Ag3Cu5 (Cm)

Ag3Cu5 was derived from Ag3Al5 (Cm) by replacing Al by Cu.

r2SCAN: meta-GGA DFT (our DFT code), gave the structure
HSE06: hybrid DFT (our DFT code), relaxed for itself
PBEsol: plane-wave DFT (our DFT code), relaxed for itself
PET-MAD-S 1.6: machine-learned potential, relaxed for itself

Computing times, on virtual CPUs of a shared AMD EPYC server
Method | k-points | One run
r2SCAN (our DFT code) | 12×7×12 | 3.1 min on 2 CPUs
r2SCAN (GPAW) | 12×7×12 | not given
PBEsol (our DFT code) | 12×7×12 | 4.2 min on 1 CPU
r2SCAN (our DFT code, second run) | 12×7×12 | 2 min on 2 CPUs
HISS (our DFT code) | 10×6×10 | 90 s on 12 CPUs
HSE06 (our DFT code) | 10×6×10 | 88 s on 12 CPUs
PET-MAD-S 1.6 | n/a | under 1 s on 1 CPU
One run is the wall time to compute the 8-atom cell from scratch, at fixed geometry with those k-points, plus any analysis of its bands, orbitals and charges, which differs between methods.

HSE06 tends to make a metal's bands too wide and its moments too large, so a GGA is often nearer to measurement. The density of states is a broadened average over interpolated bands, and can be 20% or more from the value at the Fermi level itself.

{"space_group": "Cm (No. 8)", "abc_angstrom": [17.328, 2.732, 4.677], "angles": [90, 93.53, 90], "sites": [["Cu", "2a", 0.2539, 0, 0.77], ["Cu", "2a", 0.3701, 0, 0.1136], ["Cu", "2a", 0.6377, 0, 0.8948], ["Cu", "2a", 0.7581, 0, 0.2507], ["Cu", "2a", 0.8656, 0, 0.6286], ["Ag", "2a", 0.003, 0, 0.9917], ["Ag", "2a", 0.1338, 0, 0.3952], ["Ag", "2a", 0.4912, 0, 0.4926]]}

At 0 K, PET-MAD-S 1.6 finds no imaginary vibration in a supercell of 64 atoms. In r2SCAN it is unstable against its elements.

Formation energy (eV/atom): r2SCAN gives 0.120, HSE06 gives 0.087, PBEsol gives 0.106, PET-MAD-S 1.6 gives 0.113
Volume per atom (Å³): r2SCAN gives 13.81, HSE06 gives 14.35, PBEsol gives 13.51, PET-MAD-S 1.6 gives 13.85
Bulk modulus (GPa): PET-MAD-S 1.6 gives 117
Density of states at E_F (states/eV per atom): r2SCAN gives 0.26, HSE06 gives 0.23, PBEsol gives 0.28

It has no band gap in r2SCAN. It has none in HISS or HSE06 either.